Relaxed structures: LaNi4Cu

One point defect at a time was put into LaNi4Cu: Cu vacancy; La vacancy; La interstitial. The perfect cell has 36 atoms. Its lattice was held, and the atoms relaxed.

LaNi4Cu (P-6m2), spin-polarized, relaxed in r2SCAN:
{"group": "P-6m2", "cell": {"a": 5.003, "c": 3.934}, "sites": [["Cu", "1c", "1/3", "2/3", 0], ["La", "1a", 0, 0, 0], ["Ni", "1e", "2/3", "1/3", 0], ["Ni", "3k", 0.5008, 0.0016, 0.5]]}

A neutral Cu vacancy in LaNi4Cu (P-6m2), 36-atom cell, spin-polarized, relaxed in r2SCAN:
{"group": "P-62m", "cell": {"a": 8.665, "c": 7.868}, "sites": [["Cu", "1b", 0, 0, 0.5], ["Cu", "2c", "1/3", "2/3", 0], ["Cu", "2d", "1/3", "2/3", 0.5], ["La", "3f", 0, 0.3042, 0], ["La", "3g", 0, 0.3318, 0.5], ["Ni", "3f", 0, 0.6496, 0], ["Ni", "3g", 0, 0.6619, 0.5], ["Ni", "6i", 0, 0.8323, 0.2505], ["Ni", "12l", 0.1655, 0.6641, 0.2496]]}

A neutral Cu vacancy in LaNi4Cu (P-6m2), 36-atom cell, spin-polarized, relaxed in PBEsol:
{"group": "P-62m", "cell": {"a": 8.58, "c": 7.852}, "sites": [["Cu", "1b", 0, 0, 0.5], ["Cu", "2c", "1/3", "2/3", 0], ["Cu", "2d", "1/3", "2/3", 0.5], ["La", "3f", 0, 0.3047, 0], ["La", "3g", 0, 0.3314, 0.5], ["Ni", "3f", 0, 0.648, 0], ["Ni", "3g", 0, 0.6625, 0.5], ["Ni", "6i", 0, 0.8321, 0.2486], ["Ni", "12l", 0.1652, 0.664, 0.2499]]}

A neutral La vacancy in LaNi4Cu (P-6m2), 36-atom cell, spin-polarized, relaxed in r2SCAN:
{"group": "P-62m", "cell": {"a": 8.665, "c": 7.868}, "sites": [["Cu", "3f", 0, 0.7075, 0], ["Cu", "3g", 0, 0.6606, 0.5], ["La", "1b", 0, 0, 0.5], ["La", "2c", "1/3", "2/3", 0], ["La", "2d", "1/3", "2/3", 0.5], ["Ni", "3f", 0, 0.3092, 0], ["Ni", "3g", 0, 0.3417, 0.5], ["Ni", "6i", 0, 0.5012, 0.2374], ["Ni", "12l", 0.1651, 0.3339, 0.2539]]}

A neutral La vacancy in LaNi4Cu (P-6m2), 36-atom cell, spin-polarized, relaxed in PBEsol:
{"group": "P-62m", "cell": {"a": 8.58, "c": 7.852}, "sites": [["Cu", "3f", 0, 0.7083, 0], ["Cu", "3g", 0, 0.6588, 0.5], ["La", "1b", 0, 0, 0.5], ["La", "2c", "1/3", "2/3", 0], ["La", "2d", "1/3", "2/3", 0.5], ["Ni", "3f", 0, 0.3088, 0], ["Ni", "3g", 0, 0.3443, 0.5], ["Ni", "6i", 0, 0.501, 0.2358], ["Ni", "12l", 0.1649, 0.3339, 0.2548]]}

A neutral La interstitial in LaNi4Cu (P-6m2), 36-atom cell, spin-polarized, relaxed in r2SCAN:
{"group": "Amm2", "cell": {"a": 7.868, "b": 15.009, "c": 8.665}, "sites": [["Cu", "4c", 0.2507, 0, 0.6704], ["Cu", "8f", 0.2504, 0.1689, 0.1652], ["La", "2b", 0.5, 0, 0.9097], ["La", "4c", 0.1813, 0, 0.0403], ["La", "8f", 0.2435, 0.1687, 0.4964], ["Ni", "2a", 0, 0, 0.5078], ["Ni", "2b", 0.5, 0, 0.4892], ["Ni", "4c", 0.25, 0, 0.3458], ["Ni", "4d", 0, 0.083, 0.7543], ["Ni", "4d", 0, 0.088, 0.2688], ["Ni", "4d", 0, 0.1703, 0.0013], ["Ni", "4d", 0, 0.2469, 0.7528], ["Ni", "4e", 0.5, 0.081, 0.2417], ["Ni", "4e", 0.5, 0.1035, 0.6974], ["Ni", "4e", 0.5, 0.1723, 0.998], ["Ni", "4e", 0.5, 0.2443, 0.2546], ["Ni", "8f", 0.2507, 0.161, 0.8335]]}

A neutral La interstitial in LaNi4Cu (P-6m2), 36-atom cell, spin-polarized, relaxed in PBEsol:
{"group": "Amm2", "cell": {"a": 7.852, "b": 14.861, "c": 8.58}, "sites": [["Cu", "4c", 0.2519, 0, 0.3282], ["Cu", "8f", 0.2504, 0.1687, 0.8347], ["La", "2b", 0.5, 0, 0.0845], ["La", "4c", 0.1792, 0, 0.9628], ["La", "8f", 0.2432, 0.1686, 0.5035], ["Ni", "2a", 0, 0, 0.4918], ["Ni", "2b", 0.5, 0, 0.5114], ["Ni", "4c", 0.2498, 0, 0.6543], ["Ni", "4d", 0, 0.0832, 0.2457], ["Ni", "4d", 0, 0.0879, 0.7314], ["Ni", "4d", 0, 0.1701, 0.9987], ["Ni", "4d", 0, 0.2469, 0.2472], ["Ni", "4e", 0.5, 0.0806, 0.7597], ["Ni", "4e", 0.5, 0.1032, 0.3026], ["Ni", "4e", 0.5, 0.1728, 0.0021], ["Ni", "4e", 0.5, 0.244, 0.7444], ["Ni", "8f", 0.2513, 0.1606, 0.1668]]}
